Computed properties of BiNbBr8 (C2/m)

The starting structure is that of TaCl4 (C2/m), with Ta replaced by equal parts of Bi and Nb and Cl replaced by Br in one ordered arrangement.

Structure relaxed by PBE+D3(BJ) in the program GPAW. Also run on that structure: the hybrid HSE06@PBE (GPAW). Relaxed separately: the machine-learned potential PET-OMat-S+D3(BJ).

Computing times, on virtual CPUs of a shared server
Method | k-points | One run
PBE+D3(BJ) (GPAW) | 4×4×4 | 2.7 min on 4 CPUs
HSE06@PBE (GPAW) | 2×2×2 | 2.5 min on 2 CPUs
PET-OMat-S+D3(BJ) | n/a | under 1 s on 1 CPU
One run is the wall time to compute the 10-atom cell from scratch, at fixed geometry with those k-points, plus any analysis of its bands, orbitals and charges, which differs between methods.

Spin-orbit coupling is left out of the properties listed below, though the crystal holds Bi. The formation energy's elemental references include the Br2 molecule. In PBE+D3(BJ), the valence edge lies off the points of symmetry and was only roughly located, which at times puts the hole mass 10% or more off.

The crystal is monoclinic, C2/m (No. 12), with a = 12.081 Å, b = 8.040 Å, c = 8.850 Å, β = 131.6°. Its sites are Br 4i (0.2008, 0, 0.667), 8j (0.4625, 0.278, 0.173), 4i (0.2690, 0, 0.296); Nb 2a (0, 0, 0); Bi 2b (0, 1/2, 0). Nb has 6 Br at 2.47 to 2.58 Å; Bi has 6 Br at 2.76 to 2.91 Å.

Property | PBE+D3(BJ) | HSE06@PBE | PET-OMat-S+D3(BJ)
Band gap (eV) | 0.39 | 1.44 | n/a
Formation energy (eV/atom) | −0.972 | n/a | −1.004
Volume per atom (Å³) | 32.16 | n/a | 32.51
Bulk modulus (GPa) | 13 | n/a | 12
Harmonic-mean hole mass (m_e) | 0.51 | n/a | n/a
Shear modulus (GPa) | 7 | n/a | 6
Highest TO phonon at Γ (cm⁻¹) | 277 | n/a | 276

In PBE+D3(BJ) the gap is nearly direct; the valence edge is mainly Br p; the conduction edge is mainly Nb d. Local-orbital LDA in the program SIESTA disagrees on the volume per atom, giving 28.03 Å³.

At 0 K, PBE+D3(BJ) finds no imaginary vibration at the zone centre.